Computed properties of HfMnCoNi (F-43m)

This crystal was derived from TiMnCoNi (F-43m; itself made from Co2MnGa by substitution) by replacing Ti by Hf.

How was it computed?
We optimised the atoms and lattice with plane-wave LDA in Quantum ESPRESSO, keeping the symmetry. We then ran MS2 (GPAW) on the result. For comparison we relaxed it with the machine-learned potential MACE-MPA-0.

Computing times, on virtual CPUs of a shared server
Method | k-points | One run
LDA (Quantum ESPRESSO) | 11×11×11 | 83 s on 4 CPUs
MS2 (GPAW) | 11×11×11 | not given
MACE-MPA-0 | n/a | under 1 s on 1 CPU
One run is the wall time to compute the 4-atom cell from scratch, at fixed geometry with those k-points, plus any analysis of its bands, orbitals and charges, which differs between methods.

The density of states is a broadened average over interpolated bands, and can be 20% or more from the value at the Fermi level itself. The formation energy's elemental references include antiferromagnetic fcc Mn. The Fermi velocity is from interpolated bands, which at times puts it 10 to 20% too low. Bulk HfMnCoNi was computed with parallel spins. At its relaxed geometry under LDA, one antiparallel start ends about 35 meV per magnetic atom higher, and no other order was tried.

Where are the atoms?
The crystal is cubic (F-43m). Its primitive cell in POSCAR format:
HfMnCoNi
1.0
0 2.9468 2.9468
2.9468 0 2.9468
2.9468 2.9468 0
Hf Mn Co Ni
1 1 1 1
Direct
0 0 0
0.5 0.5 0.5
0.75 0.75 0.75
0.25 0.25 0.25

What does the calculation predict?
Property | Method and value
Formation energy (eV/atom) | LDA gives −0.148, MACE-MPA-0 gives −0.270
Spin moment per atom (μB) | LDA gives 1.02, MS2 gives 1.48
Volume per atom (Å³) | LDA gives 12.79, MACE-MPA-0 gives 13.97
Bulk modulus (GPa) | MACE-MPA-0 gives 161
Density of states at E_F (states/eV per atom) | LDA gives 0.91, MS2 gives 0.56
Mean Fermi velocity (10⁵ m/s) | LDA gives 3.0, MS2 gives 3.5

It has no band gap in LDA.

What is known of its stability?
At 0 K, MACE-MPA-0 finds no imaginary vibration in a supercell of 32 atoms.